Relaxed structures from a DFT study of interstitial Ar in SiC (F-43m)

They can include metastable forms and reference structures, such as a clean host or a free molecule. Learned potentials proposed many of the starting structures, and made any amorphous part.

A periodic cell (ArC36Si36), relaxed in r2SCAN:
73
Lattice="0 -4.3567 8.7134 8.7134 0 4.3567 -4.3567 8.7134 0" pbc="T T T"
Si -4.331 8.686 0.007
C 1.112 1.081 1.097
C -1.053 3.248 1.163
Si -2.154 4.419 2.128
Si 2.202 0.001 2.189
Si 0.029 2.169 2.213
Si 0.026 6.553 2.179
C 3.305 5.482 3.244
C 1.099 -1.081 3.264
C -1.114 1.087 3.284
C 3.28 1.101 3.269
C 1.118 3.278 3.264
C -1.073 5.465 3.25
C 1.092 7.643 3.266
Si -2.207 2.358 4.139
Si 2.19 2.193 4.342
Si 0.012 4.364 4.334
Si 4.398 4.381 4.341
Si -2.163 6.54 4.343
Si -0.003 -0.012 4.368
Si 4.362 0.003 4.357
Si 6.587 2.109 4.444
Si 2.191 6.563 4.353
C 3.273 -1.088 5.433
C 1.086 1.089 5.42
C -1.098 3.247 5.403
C 3.262 3.306 5.406
C -3.226 5.414 5.424
C 1.092 5.46 5.428
C 5.468 5.492 5.412
C 5.447 1.064 5.481
C 3.275 7.632 5.457
Si 2.166 -0.005 6.496
Si 0.038 2.177 6.529
Si 4.337 2.218 6.48
Si -2.151 4.343 6.512
Si 2.184 4.382 6.516
Si 0.002 6.537 6.528
Si 4.365 6.56 6.529
Si 0.094 -2.257 6.57
Si 6.532 -0.013 6.553
C 3.201 1.138 7.539
C 5.4 3.394 7.494
C 1.189 -1.119 7.637
C 5.435 -1.078 7.641
C -3.253 3.257 7.582
C 1.085 3.299 7.595
C -1.072 5.429 7.611
C 3.251 5.492 7.596
C -0.909 1.076 7.768
Si 4.229 -0.001 8.585
Si 2.229 -2.197 8.723
Si 6.536 -2.161 8.732
Si -2.131 2.196 8.721
Si 2.146 2.217 8.68
Si 0.01 4.368 8.706
Si 4.333 4.421 8.669
Si 0.12 -0.065 8.799
C 4.997 1.509 9.348
C 3.161 3.399 9.735
C 5.427 -3.231 9.805
C 7.724 -1.188 9.807
C 3.295 -1.063 9.814
C 1.151 1.105 9.839
C -1.064 3.285 9.806
Ar 6.182 0.934 10.524
Si 4.381 -2.154 10.911
Si 2.217 0.017 10.909
Si 4.169 2.38 10.852
Si 2.137 4.408 10.894
Si 7.169 -0.667 11.508
C 7.649 -3.332 11.995
C 5.469 -1.175 12.077

A periodic cell (ArC36Si36, charge +2), relaxed in r2SCAN:
73
Lattice="0 -4.3567 8.7134 8.7134 0 4.3567 -4.3567 8.7134 0" pbc="T T T"
C 1.113 1.083 1.096
C -1.057 3.258 1.108
Si -2.161 4.427 2.123
Si 2.199 0.003 2.187
Si 0.034 2.164 2.196
Si 2.222 4.372 2.204
Si 0.029 6.557 2.186
C -1.068 5.459 3.246
C 3.312 5.473 3.246
C 1.094 -1.081 3.264
C -1.112 1.088 3.278
C 3.281 1.1 3.269
C 1.106 3.276 3.26
C 1.103 7.652 3.271
Si -2.2 2.353 4.141
Si 2.187 2.191 4.339
Si 0.014 4.365 4.341
Si -2.156 6.539 4.335
Si 0.012 0.001 4.365
Si 4.354 -0.002 4.363
Si 4.394 4.387 4.357
Si 2.189 6.555 4.356
Si 6.538 2.077 4.486
C 3.269 -1.092 5.442
C 1.092 1.089 5.419
C -1.095 3.236 5.414
C 3.261 3.301 5.405
C -3.206 5.395 5.404
C 1.092 5.459 5.426
C 5.463 5.49 5.415
C 3.274 7.642 5.44
C 5.428 1.047 5.501
Si 0.137 -2.29 6.518
Si 2.163 0.005 6.492
Si 0.054 2.168 6.525
Si 4.325 2.214 6.485
Si -2.143 4.34 6.509
Si 2.18 4.385 6.511
Si 0.006 6.532 6.525
Si 4.364 6.564 6.52
Si 6.531 -0.02 6.555
C 5.406 3.386 7.49
C 1.128 -1.111 7.632
C 5.446 -1.082 7.646
C 3.198 1.136 7.556
C -3.259 3.263 7.58
C 1.08 3.298 7.599
C -1.08 5.441 7.611
C 3.254 5.492 7.593
C -0.9 1.039 7.784
Si 4.238 -0.012 8.589
Si 2.214 -2.202 8.727
Si 6.531 -2.179 8.728
Si -2.143 2.19 8.736
Si 2.149 2.224 8.689
Si -4.327 4.356 8.726
Si 0.006 4.376 8.704
Si 4.338 4.418 8.658
Si 0.158 -0.017 8.842
C 5.011 1.492 9.353
C 3.17 3.405 9.747
C 5.424 -3.23 9.8
C 7.739 -1.201 9.824
C 3.292 -1.066 9.812
C -1.063 3.284 9.801
C 1.172 1.12 9.861
Ar 6.195 0.959 10.535
Si 4.375 -2.171 10.9
Si 4.17 2.368 10.853
Si 2.129 4.424 10.886
Si 7.112 -0.64 11.452
C 7.643 -3.256 11.99
C 5.486 -1.189 12.091

A periodic cell (ArC36Si36, charge +1, atomic moments summing to 0.4 μB), relaxed in r2SCAN:
73
Lattice="0 -4.3567 8.7134 8.7134 0 4.3567 -4.3567 8.7134 0" pbc="T T T"
Si -4.33 8.697 0.011
C 1.114 1.081 1.096
C -1.053 3.251 1.14
Si -2.158 4.421 2.123
Si 2.201 0.002 2.188
Si 0.031 2.164 2.204
Si 0.027 6.552 2.183
C -1.073 5.461 3.249
C 3.308 5.479 3.244
C 1.096 -1.081 3.263
C -1.113 1.086 3.281
C 3.28 1.101 3.269
C 1.113 3.276 3.261
C 1.098 7.645 3.267
Si -2.204 2.354 4.141
Si 2.188 2.191 4.343
Si 0.016 4.367 4.336
Si 4.397 4.383 4.348
Si -2.16 6.541 4.34
Si 0.004 -0.006 4.368
Si 4.359 0.001 4.359
Si 2.188 6.556 4.356
Si 6.565 2.093 4.461
C 3.272 -1.088 5.437
C 1.088 1.089 5.421
C -1.096 3.246 5.406
C 3.262 3.304 5.406
C -3.218 5.408 5.415
C 1.092 5.458 5.43
C 5.466 5.491 5.413
C 3.274 7.634 5.45
C 5.437 1.057 5.489
Si 0.111 -2.272 6.547
Si 2.163 -0.001 6.495
Si 0.044 2.174 6.526
Si 4.332 2.217 6.482
Si -2.15 4.344 6.509
Si 2.183 4.383 6.515
Si 0.004 6.535 6.527
Si 4.364 6.559 6.524
Si 6.53 -0.015 6.551
C 3.2 1.136 7.545
C 5.404 3.391 7.493
C 1.164 -1.117 7.637
C 5.44 -1.078 7.644
C -3.255 3.26 7.581
C 1.082 3.299 7.597
C -1.075 5.434 7.611
C 3.252 5.491 7.597
C -0.905 1.064 7.774
Si 4.234 -0.005 8.589
Si 2.224 -2.2 8.726
Si 6.534 -2.168 8.732
Si -2.136 2.192 8.727
Si 2.148 2.219 8.683
Si 0.009 4.373 8.708
Si 4.335 4.42 8.666
Si 0.135 -0.041 8.816
C 5.005 1.502 9.349
C 3.165 3.4 9.742
C 5.426 -3.23 9.803
C 7.729 -1.192 9.815
C 3.294 -1.063 9.815
C 1.158 1.112 9.846
C -1.064 3.283 9.804
Ar 6.189 0.948 10.529
Si 4.173 2.371 10.849
Si 4.38 -2.163 10.907
Si 2.217 0.019 10.912
Si 2.134 4.416 10.891
Si 7.145 -0.652 11.484
C 7.648 -3.304 11.994
C 5.476 -1.18 12.082

A periodic cell (ArC36Si36, charge +1, atomic moments summing to 0.4 μB), relaxed in r2SCAN:
73
Lattice="0 -4.3567 8.7134 8.7134 0 4.3567 -4.3567 8.7134 0" pbc="T T T"
C 1.067 1.103 1.087
C -1.064 3.304 1.078
Si 2.138 0.031 2.175
Si 0.02 2.175 2.191
Si -2.147 4.368 2.184
Si -0.137 6.695 2.151
Si 2.826 3.739 2.813
C -1.046 5.458 3.237
C 1.108 7.598 3.229
C 1.089 -1.088 3.261
C 3.294 1.022 3.284
C -1.086 1.084 3.256
C 1.134 3.13 3.404
C 3.384 5.417 3.351
Si 0.041 4.36 4.347
Si -2.17 6.539 4.349
Si 2.201 6.513 4.334
Si -0.005 -0.014 4.352
Si 4.383 -0.039 4.37
Si 6.568 2.155 4.363
Si 4.476 4.334 4.445
Si 2.209 2.059 4.463
C 3.268 -1.099 5.45
C 5.464 1.071 5.449
C -1.105 3.291 5.394
C -3.273 5.449 5.422
C 1.102 5.471 5.411
C 3.277 7.615 5.428
C 1.074 1.031 5.489
C 3.297 3.242 5.483
C 5.504 5.464 5.474
Si -0.007 -2.187 6.521
Si 6.55 -0.019 6.529
Si -0.034 2.203 6.463
Si -2.192 4.364 6.505
Si 2.19 4.401 6.478
Si 0.002 6.536 6.517
Si 4.37 6.54 6.528
Si 2.165 -0.03 6.551
Si 4.382 2.156 6.553
C -1.224 1.142 7.481
C 1.042 3.362 7.495
C 1.062 -1.076 7.643
C 5.447 -1.105 7.61
C 3.234 1.07 7.638
C -3.301 3.282 7.581
C 5.465 3.268 7.609
C 3.278 5.442 7.598
C -1.112 5.467 7.589
Si -0.207 0.044 8.506
Si 2.157 2.336 8.535
Si 2.176 -2.201 8.726
Si 6.544 -2.199 8.69
Si 4.359 -0.032 8.715
Si -2.227 2.218 8.667
Si 6.535 2.177 8.687
Si -0.023 4.398 8.664
Si 4.366 4.351 8.687
C 0.616 1.584 9.328
C 5.421 1.078 9.749
C -1.181 3.368 9.74
C 5.5 -3.338 9.771
C 3.419 -1.256 9.828
C 7.614 -1.105 9.78
C 3.258 3.23 9.766
Ar 1.571 0.309 10.153
Si 6.484 -0.013 10.81
Si 4.474 -2.313 10.91
Si 4.358 2.144 10.86
Si 2.209 4.321 10.867
C 7.627 -3.285 11.964
C 5.505 -1.119 11.983
Si 4.351 4.357 13.055

A periodic cell (ArC72Si72), relaxed in r2SCAN:
145
Lattice="-8.7134 -6.535 6.535 -8.7134 -6.535 -6.535 8.7134 -6.535 6.535" pbc="T T T"
Si -6.536 -6.529 -4.353
C -5.455 -9.781 -3.265
C -7.631 -7.619 -3.272
C -5.444 -5.445 -3.266
Si -4.38 -10.869 -2.174
Si -10.876 -8.746 -2.197
Si -6.542 -8.7 -2.182
Si -4.35 -6.529 -2.181
C -5.453 -11.975 -1.084
C -11.99 -9.82 -1.118
C -7.626 -9.8 -1.094
C -3.278 -9.796 -1.083
C -9.812 -7.626 -1.122
C -5.449 -7.61 -1.095
C -3.257 -5.443 -1.095
Si -8.74 -8.696 -0.056
Si -6.541 -6.466 -0.069
Si -4.368 -13.068 0.007
Si -10.924 -10.899 -0.043
Si -6.545 -10.887 -0.002
Si -2.187 -10.885 0.007
Si -4.361 -8.703 -0.001
Si -0.001 -8.723 0.007
Si -2.168 -6.533 -0.004
Si -4.349 -4.357 -0.007
Si -2.174 -2.174 -0.002
Si -0.001 0 -0.001
C -9.878 -9.773 1.013
C -7.678 -7.501 0.962
C -9.793 -14.156 1.095
C -14.157 -14.147 1.099
C -11.978 -11.984 1.087
C -7.624 -11.97 1.103
C -3.279 -11.976 1.09
C 1.091 -11.983 1.085
C -5.481 -9.789 1.103
C -1.098 -9.803 1.091
C 1.088 -7.674 1.131
C -3.268 -7.622 1.086
C -5.447 -5.442 1.075
C -1.08 -5.444 1.082
C -3.257 -3.274 1.076
C 1.101 -3.274 1.089
C -1.084 -1.091 1.083
Si -6.579 -8.534 1.971
Si -8.836 -10.905 2.053
Si -13.062 -15.24 2.187
Si -8.707 -15.248 2.185
Si -10.885 -13.075 2.178
Si -6.525 -13.079 2.202
Si -2.178 -13.075 2.169
Si -13.066 -10.899 2.183
Si -4.363 -10.9 2.201
Si -0.004 -10.89 2.171
Si -10.94 -8.693 2.151
Si -2.181 -8.713 2.178
Si 2.185 -8.739 2.2
Si -4.358 -6.535 2.169
Si 0.004 -6.542 2.179
Si -2.171 -4.365 2.17
Si 2.187 -4.364 2.196
Si 0.003 -2.184 2.172
C -8.071 -9.395 2.818
C -3.227 -14.211 3.249
C -1.094 -11.979 3.246
C -5.476 -7.641 3.244
C -9.927 -7.499 3.217
C -9.788 -16.331 3.287
C -11.973 -14.152 3.274
C -7.616 -14.168 3.278
C -5.355 -12.084 3.271
C -9.784 -11.971 3.264
C -11.978 -9.801 3.267
C -3.268 -9.807 3.274
C 1.084 -9.807 3.268
C -1.093 -7.622 3.263
C 3.273 -7.641 3.283
C -3.27 -5.452 3.261
C 1.092 -5.455 3.271
C -1.073 -3.288 3.257
Ar -6.888 -9.938 4.004
Si -0.013 -13.058 4.338
Si -10.886 -10.89 4.348
Si 2.178 -10.877 4.343
Si -8.918 -8.533 4.313
Si -6.544 -6.533 4.343
Si -4.37 -4.362 4.339
Si -8.713 -17.423 4.368
Si -6.528 -15.277 4.359
Si -10.887 -15.246 4.366
Si -4.269 -13.165 4.385
Si -8.69 -13.077 4.369
Si -2.162 -10.899 4.358
Si -4.323 -8.718 4.377
Si -0.001 -8.706 4.351
Si 4.358 -8.717 4.367
Si -2.173 -6.536 4.353
Si 2.183 -6.54 4.358
Si 0.005 -4.367 4.352
Si -5.923 -11.567 4.964
C -9.798 -14.161 5.448
C 1.074 -11.943 5.404
C -9.783 -9.79 5.412
C -1.094 -9.785 5.437
C 3.271 -9.807 5.447
C -7.642 -7.639 5.412
C -3.26 -7.612 5.449
C 1.094 -7.625 5.446
C -5.451 -5.455 5.438
C -1.084 -5.451 5.445
C -9.809 -18.509 5.453
C -7.625 -16.346 5.454
C -5.431 -14.237 5.456
C -7.615 -12.085 5.538
C -3.199 -12.005 5.454
C 5.441 -7.616 5.451
C -5.282 -9.817 5.608
Si -6.53 -17.428 6.535
Si -4.353 -15.289 6.536
Si -2.154 -13.077 6.535
Si -8.687 -10.903 6.53
Si -0.011 -10.872 6.517
Si -2.17 -8.706 6.543
Si 2.18 -8.716 6.534
Si -4.359 -6.536 6.533
Si 0.005 -6.543 6.534
Si -6.496 -13.16 6.623
Si -4.255 -10.954 6.637
Si -6.511 -8.718 6.567
C -5.44 -16.356 7.639
C -3.288 -14.152 7.608
C -1.102 -11.946 7.615
C 1.083 -9.8 7.617
C 3.262 -7.627 7.624
C -5.43 -12.004 7.7
C -3.22 -9.787 7.673
Si -4.354 -13.077 8.748
Si -0.03 -13.008 8.684
Si -2.162 -10.873 8.742
Si 2.175 -10.89 8.697
Si 4.359 -8.726 8.701
C 1.083 -11.975 9.795
C -3.294 -11.939 9.815
C 3.263 -9.813 9.781
Si -2.238 -13.005 10.902

A periodic cell (ArC72Si72, charge +2), relaxed in r2SCAN:
145
Lattice="-8.7134 -6.535 6.535 -8.7134 -6.535 -6.535 8.7134 -6.535 6.535" pbc="T T T"
Si -8.71 -8.713 -4.355
Si -6.534 -6.526 -4.352
C -5.453 -9.784 -3.264
C -7.628 -7.617 -3.27
C -5.441 -5.441 -3.267
Si -4.377 -10.868 -2.169
Si -10.867 -8.749 -2.193
Si -6.54 -8.698 -2.179
Si -4.349 -6.526 -2.179
C -9.798 -11.981 -1.086
C -5.451 -11.972 -1.081
C -11.997 -9.806 -1.113
C -7.626 -9.797 -1.091
C -3.274 -9.794 -1.082
C -9.815 -7.616 -1.119
C -5.447 -7.61 -1.092
C -3.257 -5.441 -1.093
Si -8.736 -8.69 -0.053
Si -6.537 -6.465 -0.064
Si -13.07 -13.065 0.001
Si -4.364 -13.066 0.006
Si -10.925 -10.895 -0.037
Si -6.543 -10.885 -0.003
Si -2.185 -10.884 0.007
Si -4.354 -8.7 -0.002
Si -0.005 -8.727 0.008
Si -2.173 -6.531 -0.002
Si -4.348 -4.355 -0.006
Si -2.175 -2.174 0.002
C -9.87 -9.767 1.02
C -7.676 -7.502 0.967
C -14.152 -14.151 1.095
C -9.79 -14.152 1.096
C -5.447 -14.158 1.092
C -11.974 -11.981 1.089
C -7.615 -11.968 1.109
C -3.279 -11.975 1.094
C 1.092 -11.981 1.087
C -5.477 -9.792 1.106
C -1.096 -9.803 1.092
C -3.266 -7.62 1.089
C -5.444 -5.439 1.08
C -1.076 -5.444 1.08
C -3.255 -3.274 1.078
C 1.1 -3.272 1.095
C -1.078 -1.091 1.081
C 1.076 -7.684 1.152
Si -6.567 -8.53 1.966
Si -8.833 -10.912 2.055
Si -13.061 -15.233 2.199
Si -8.707 -15.249 2.182
Si -10.886 -13.073 2.181
Si -6.531 -13.091 2.198
Si -2.166 -13.071 2.162
Si -13.063 -10.896 2.181
Si -4.348 -10.887 2.198
Si 0 -10.888 2.175
Si -10.937 -8.692 2.159
Si -2.176 -8.707 2.176
Si 2.188 -8.744 2.213
Si -4.354 -6.53 2.171
Si -0.003 -6.538 2.193
Si -2.171 -4.364 2.173
Si 2.183 -4.355 2.196
C -8.064 -9.402 2.826
C -3.209 -14.221 3.235
C -9.921 -7.499 3.218
C -9.781 -16.329 3.294
C -7.616 -14.165 3.275
C -11.97 -14.148 3.277
C -5.338 -12.096 3.297
C -9.779 -11.968 3.275
C -1.094 -11.977 3.256
C -11.977 -9.797 3.268
C -3.262 -9.805 3.271
C 1.087 -9.808 3.273
C -5.473 -7.644 3.252
C -1.094 -7.621 3.27
C 3.276 -7.632 3.282
C 1.099 -5.454 3.27
C -3.268 -5.449 3.265
C -1.069 -3.288 3.262
Ar -6.881 -9.913 4.009
Si -4.226 -13.193 4.347
Si -0.004 -13.055 4.341
Si 2.182 -10.877 4.347
Si -8.921 -8.53 4.325
Si -6.542 -6.528 4.344
Si -4.367 -4.362 4.343
Si -8.704 -17.421 4.371
Si -6.533 -15.261 4.354
Si -10.886 -15.242 4.368
Si -8.691 -13.088 4.362
Si -10.891 -10.887 4.351
Si -2.164 -10.889 4.354
Si -4.311 -8.723 4.371
Si 0.002 -8.707 4.355
Si 4.363 -8.712 4.37
Si -2.175 -6.532 4.357
Si 2.185 -6.537 4.364
Si 0.01 -4.366 4.356
Si -5.972 -11.533 4.914
C 1.079 -11.942 5.409
C -9.779 -9.795 5.415
C -1.094 -9.789 5.441
C 3.274 -9.802 5.448
C -7.633 -7.643 5.414
C 1.093 -7.622 5.448
C -5.449 -5.453 5.44
C -9.806 -18.507 5.453
C -7.613 -16.336 5.458
C -9.793 -14.155 5.452
C -5.434 -14.164 5.455
C -3.245 -12 5.455
C -3.264 -7.618 5.455
C 5.447 -7.614 5.454
C -7.588 -12.095 5.553
C -5.273 -9.863 5.617
Si -8.709 -19.6 6.535
Si -6.528 -17.43 6.538
Si -4.347 -15.264 6.543
Si -2.162 -13.08 6.541
Si -8.688 -10.889 6.545
Si -0.002 -10.871 6.52
Si -2.16 -8.701 6.545
Si 2.181 -8.714 6.533
Si 0.008 -6.54 6.535
Si -6.517 -8.724 6.58
Si -6.537 -13.188 6.666
Si -4.213 -10.916 6.678
C -5.439 -16.343 7.63
C -3.283 -14.148 7.614
C -1.104 -11.945 7.61
C 1.087 -9.798 7.62
C -5.43 -11.999 7.652
C -3.202 -9.775 7.694
Si -4.348 -13.079 8.743
Si -0.026 -13.006 8.684
Si 2.176 -10.887 8.702
Si 4.361 -8.731 8.695
Si -2.15 -10.874 8.755
C 1.085 -11.974 9.797
C -3.297 -11.938 9.812
C 3.266 -9.804 9.793
Si -2.237 -13.003 10.904

A periodic cell (ArC72Si72, charge +1, atomic moments summing to 0.4 μB), relaxed in r2SCAN:
145
Lattice="-8.7134 -6.535 6.535 -8.7134 -6.535 -6.535 8.7134 -6.535 6.535" pbc="T T T"
Si -6.535 -6.528 -4.352
C -5.454 -9.782 -3.264
C -7.63 -7.618 -3.271
C -5.443 -5.443 -3.265
Si -4.379 -10.868 -2.172
Si -10.873 -8.747 -2.195
Si -6.541 -8.699 -2.18
Si -4.349 -6.528 -2.179
C -5.452 -11.974 -1.082
C -11.993 -9.815 -1.115
C -7.627 -9.798 -1.093
C -3.276 -9.795 -1.083
C -9.814 -7.622 -1.121
C -5.448 -7.61 -1.094
C -3.257 -5.442 -1.094
Si -8.738 -8.693 -0.054
Si -6.54 -6.466 -0.067
Si -13.071 -13.068 0
Si -4.366 -13.067 0.007
Si -10.924 -10.898 -0.04
Si -6.544 -10.886 -0.002
Si -2.186 -10.885 0.007
Si -4.358 -8.702 -0.001
Si -0.002 -8.724 0.008
Si -2.171 -6.533 -0.003
Si -4.348 -4.356 -0.006
Si -2.175 -2.174 0
C -9.874 -9.77 1.016
C -7.677 -7.501 0.964
C -9.791 -14.154 1.096
C -14.155 -14.148 1.097
C -11.976 -11.983 1.089
C -7.62 -11.969 1.106
C -3.279 -11.976 1.092
C 1.091 -11.982 1.086
C -5.479 -9.79 1.104
C -1.097 -9.803 1.091
C 1.083 -7.679 1.141
C -3.267 -7.621 1.088
C -5.446 -5.441 1.077
C -1.079 -5.445 1.081
C -3.256 -3.274 1.078
C 1.101 -3.274 1.092
C -1.081 -1.091 1.082
Si -6.574 -8.533 1.969
Si -8.834 -10.907 2.055
Si -13.062 -15.237 2.193
Si -8.706 -15.248 2.184
Si -10.885 -13.074 2.18
Si -6.527 -13.084 2.201
Si -2.173 -13.073 2.166
Si -13.065 -10.898 2.183
Si -4.357 -10.895 2.201
Si -0.002 -10.889 2.173
Si -10.94 -8.692 2.155
Si -2.179 -8.711 2.178
Si 2.187 -8.741 2.206
Si -4.356 -6.532 2.17
Si 0.001 -6.54 2.186
Si -2.171 -4.365 2.172
Si 2.186 -4.36 2.196
Si 0.004 -2.182 2.176
C -8.067 -9.398 2.823
C -3.219 -14.216 3.242
C -5.475 -7.642 3.248
C -9.925 -7.499 3.218
C -9.784 -16.33 3.291
C -11.972 -14.15 3.276
C -7.615 -14.167 3.277
C -5.347 -12.089 3.283
C -9.782 -11.97 3.27
C -1.094 -11.978 3.251
C -11.978 -9.799 3.267
C -3.265 -9.806 3.273
C 1.086 -9.807 3.27
C -1.094 -7.622 3.267
C 3.275 -7.637 3.283
C -3.269 -5.451 3.262
C 1.095 -5.455 3.271
C -1.071 -3.288 3.26
Ar -6.884 -9.928 4.004
Si -0.008 -13.057 4.339
Si -10.889 -10.888 4.349
Si 2.18 -10.877 4.345
Si -8.919 -8.533 4.318
Si -6.543 -6.53 4.343
Si -4.368 -4.363 4.341
Si -8.708 -17.423 4.369
Si -6.53 -15.27 4.358
Si -10.887 -15.244 4.367
Si -4.25 -13.179 4.368
Si -8.688 -13.082 4.367
Si -2.164 -10.895 4.357
Si -4.317 -8.721 4.375
Si 0.001 -8.707 4.353
Si 4.36 -8.715 4.368
Si -2.174 -6.533 4.355
Si 2.184 -6.538 4.361
Si 0.008 -4.367 4.354
Si -5.941 -11.551 4.946
C -9.796 -14.158 5.45
C 1.076 -11.942 5.406
C -9.781 -9.792 5.413
C -1.093 -9.787 5.439
C 3.272 -9.804 5.447
C -7.637 -7.641 5.413
C 1.094 -7.624 5.447
C -5.45 -5.454 5.439
C -1.084 -5.449 5.447
C -9.808 -18.508 5.453
C -7.62 -16.343 5.456
C -5.432 -14.21 5.457
C -7.603 -12.089 5.544
C -3.219 -12.003 5.455
C -3.261 -7.614 5.452
C 5.444 -7.615 5.452
C -5.279 -9.834 5.611
Si -8.712 -19.603 6.535
Si -6.529 -17.43 6.537
Si -4.351 -15.278 6.539
Si -2.158 -13.078 6.537
Si -8.686 -10.897 6.536
Si -0.007 -10.871 6.519
Si -2.165 -8.704 6.544
Si 2.181 -8.715 6.534
Si 0.007 -6.541 6.535
Si -6.516 -13.175 6.641
Si -6.513 -8.722 6.573
Si -4.235 -10.934 6.656
C -5.439 -16.351 7.635
C -3.286 -14.15 7.611
C -1.103 -11.946 7.613
C 1.085 -9.799 7.619
C 3.264 -7.625 7.625
C -5.43 -12.002 7.678
C -3.212 -9.781 7.684
Si -4.352 -13.077 8.746
Si -0.028 -13.007 8.684
Si -2.157 -10.874 8.749
Si 2.175 -10.889 8.7
Si 4.36 -8.728 8.698
C 1.083 -11.975 9.796
C -3.295 -11.938 9.814
C 3.264 -9.81 9.787
Si -2.237 -13.004 10.903

A periodic cell (ArC72Si72, charge +1, atomic moments summing to 0.4 μB), relaxed in r2SCAN:
145
Lattice="-8.7134 -6.535 6.535 -8.7134 -6.535 -6.535 8.7134 -6.535 6.535" pbc="T T T"
Si -8.715 -8.723 -4.344
Si -6.532 -6.539 -4.332
C -5.442 -9.815 -3.251
C -7.621 -7.636 -3.26
C -5.45 -5.431 -3.259
Si -8.716 -10.888 -2.177
Si -4.354 -10.897 -2.17
Si -10.899 -8.723 -2.182
Si -6.531 -8.718 -2.171
Si -8.711 -6.549 -2.181
Si -4.369 -6.517 -2.169
C -9.808 -11.968 -1.09
C -11.992 -9.807 -1.093
C -7.623 -9.8 -1.084
C -3.266 -9.803 -1.085
C -9.81 -7.632 -1.094
C -5.451 -7.617 -1.081
C -3.272 -5.439 -1.081
C -14.06 -11.999 -0.978
Si -8.721 -13.052 -0.01
Si -10.886 -10.881 0.005
Si -6.536 -10.898 -0.004
Si -2.174 -10.894 0.005
Si -8.715 -8.715 -0.001
Si -4.36 -8.713 -0.001
Si 0.002 -8.715 0.007
Si -6.547 -6.523 -0.005
Si -2.178 -6.533 0.002
Si -0.001 -4.365 0.008
Si -4.36 -4.348 0
Si -2.172 -2.176 0
Si -12.965 -13.082 0.113
C -14.147 -14.171 1.144
C -9.816 -14.128 1.087
C -11.932 -11.956 1.146
C -7.629 -11.979 1.086
C -3.26 -11.99 1.081
C 1.097 -11.991 1.099
C -9.796 -9.796 1.095
C -5.442 -9.812 1.081
C -1.081 -9.81 1.087
C -7.639 -7.592 1.108
C -3.265 -7.631 1.083
C 1.089 -7.626 1.09
C -5.479 -5.429 1.11
C -1.096 -5.446 1.09
C -3.268 -3.268 1.088
C 1.082 -3.323 1.146
C -1.083 -1.095 1.09
Si -13.067 -15.253 2.21
Si -8.741 -15.194 2.158
Si -10.874 -13.054 2.213
Si -6.541 -13.068 2.168
Si -2.176 -13.083 2.175
Si -13.068 -10.878 2.193
Si -8.711 -10.892 2.183
Si -4.349 -10.909 2.17
Si 0.004 -10.899 2.18
Si -6.514 -8.752 2.191
Si -10.89 -8.713 2.176
Si -2.169 -8.723 2.173
Si 2.176 -8.713 2.18
Si -4.322 -6.555 2.192
Si -0.003 -6.533 2.175
Si -2.18 -4.357 2.178
Si 2.184 -4.387 2.209
C -9.88 -16.261 3.235
C -7.631 -14.155 3.264
C -3.276 -14.169 3.262
C -11.997 -14.131 3.281
C -9.788 -11.973 3.29
C -5.454 -11.987 3.25
C -1.073 -12.007 3.261
C -3.213 -9.866 3.25
C -11.974 -9.791 3.275
C -7.614 -9.808 3.276
C 1.083 -9.799 3.266
C -5.281 -7.791 3.303
C -9.781 -7.592 3.259
C -1.096 -7.619 3.255
C 3.268 -7.627 3.269
C -3.266 -5.452 3.274
C 1.083 -5.451 3.275
C -1.096 -3.271 3.269
Ar -6.903 -6.18 3.413
Si -4.378 -13.079 4.335
Si -2.158 -10.931 4.341
Si -0.009 -8.7 4.338
Si 2.177 -6.525 4.344
Si -8.84 -17.299 4.37
Si -10.929 -15.208 4.365
Si -6.547 -15.246 4.353
Si -8.71 -13.067 4.369
Si -10.888 -10.884 4.366
Si -6.528 -10.913 4.363
Si 2.173 -10.879 4.355
Si -4.236 -8.838 4.401
Si -8.687 -8.716 4.366
Si 4.362 -8.706 4.357
Si -2.165 -6.537 4.362
Si -4.359 -4.379 4.363
Si -5.935 -7.131 5.019
C -7.624 -16.355 5.435
C -5.455 -14.166 5.44
C -3.298 -11.994 5.406
C 1.081 -11.974 5.44
C -9.795 -9.796 5.447
C -1.106 -9.792 5.413
C 3.265 -9.79 5.442
C 1.074 -7.587 5.409
C 5.454 -7.621 5.444
C 3.269 -5.45 5.446
C -9.802 -14.16 5.451
C -7.622 -11.985 5.455
C -5.431 -9.859 5.47
C -3.22 -7.636 5.47
C -7.602 -7.727 5.558
Si -6.527 -17.45 6.55
Si -4.368 -15.258 6.531
Si -6.534 -13.075 6.539
Si -2.241 -13.082 6.471
Si -4.354 -10.928 6.546
Si -0.031 -10.863 6.474
Si -2.161 -8.717 6.547
Si 2.171 -8.648 6.468
Si -8.689 -6.548 6.549
Si 4.361 -6.536 6.53
Si -6.518 -8.821 6.645
C -1.215 -11.933 7.5
C 1.034 -9.678 7.503
C -5.451 -16.338 7.627
C -3.273 -14.168 7.617
C -5.443 -11.999 7.639
C -3.29 -9.79 7.617
C 3.263 -7.621 7.613
Si -0.207 -13.03 8.533
Si 2.138 -10.685 8.535
Si -4.356 -13.082 8.717
Si -2.23 -10.869 8.693
Si 4.354 -8.714 8.703
C 0.639 -11.528 9.391
C -3.267 -11.982 9.801
C 3.233 -9.818 9.791
Si -2.177 -13.064 10.89
C -1.068 -11.984 11.97
